Relaxed structures: Zr2VCN2

In Zr2VCN2, one V atom in 4 was replaced by Mn, Fe or Mo. All runs used one cell of 24 atoms, in which the atoms and the lattice relaxed.

Zr2VCN2 (P3m1), relaxed in PBEsol (Quantum ESPRESSO):
{"group": "P3m1", "cell": {"a": 3.161, "c": 7.55}, "sites": [["C", "1b", "1/3", "2/3", 0.6435], ["N", "1a", 0, 0, 0.3466], ["N", "1c", "2/3", "1/3", 0.0058], ["V", "1c", "2/3", "1/3", 0.5026], ["Zr", "1a", 0, 0, 0.8183], ["Zr", "1b", "1/3", "2/3", 0.1833]]}

Mn substituting for V in Zr2VCN2 (P3m1), 1 in 4, spin-polarized, relaxed in PBEsol (Quantum ESPRESSO):
{"group": "P3m1", "cell": {"a": 6.359, "c": 7.493}, "sites": [["C", "1b", "1/3", "2/3", 0.6388], ["C", "3d", 0.3312, 0.1656, 0.6417], ["Mn", "1a", 0, 0, 0.5157], ["N", "1a", 0, 0, 0.0081], ["N", "1c", "2/3", "1/3", 0.3443], ["N", "3d", 0.0028, 0.5014, 0.0058], ["N", "3d", 0.1652, 0.3305, 0.3421], ["V", "3d", 0.5122, 0.0245, 0.5045], ["Zr", "1b", "1/3", "2/3", 0.1912], ["Zr", "1c", "2/3", "1/3", 0.8233], ["Zr", "3d", 0.1674, 0.3347, 0.8156], ["Zr", "3d", 0.3331, 0.1666, 0.1831]]}

Fe substituting for V in Zr2VCN2 (P3m1), 1 in 4, spin-polarized, relaxed in PBEsol (Quantum ESPRESSO):
{"group": "P3m1", "cell": {"a": 6.362, "c": 7.509}, "sites": [["C", "1b", "1/3", "2/3", 0.6384], ["C", "3d", 0.3345, 0.1673, 0.6425], ["Fe", "1a", 0, 0, 0.5288], ["N", "1a", 0, 0, 0.0083], ["N", "1c", "2/3", "1/3", 0.3437], ["N", "3d", 0.0022, 0.5011, 0.0051], ["N", "3d", 0.1672, 0.3344, 0.3378], ["V", "3d", 0.5145, 0.0289, 0.5049], ["Zr", "1b", "1/3", "2/3", 0.1874], ["Zr", "1c", "2/3", "1/3", 0.826], ["Zr", "3d", 0.1671, 0.3341, 0.8142], ["Zr", "3d", 0.3322, 0.1661, 0.1845]]}

Mo substituting for V in Zr2VCN2 (P3m1), 1 in 4, relaxed in PBEsol (Quantum ESPRESSO):
{"group": "P3m1", "cell": {"a": 6.337, "c": 7.587}, "sites": [["C", "1b", "1/3", "2/3", 0.6447], ["C", "3d", 0.3388, 0.1694, 0.6456], ["Mo", "1a", 0, 0, 0.5015], ["N", "1a", 0, 0, 0.0057], ["N", "1c", "2/3", "1/3", 0.3461], ["N", "3d", 0.1713, 0.3425, 0.3433], ["N", "3d", 0.5002, 0.0005, 0.0055], ["V", "3d", 0.0012, 0.5006, 0.5041], ["Zr", "1b", "1/3", "2/3", 0.1785], ["Zr", "1c", "2/3", "1/3", 0.821], ["Zr", "3d", 0.1667, 0.3335, 0.8193], ["Zr", "3d", 0.333, 0.1665, 0.1831]]}
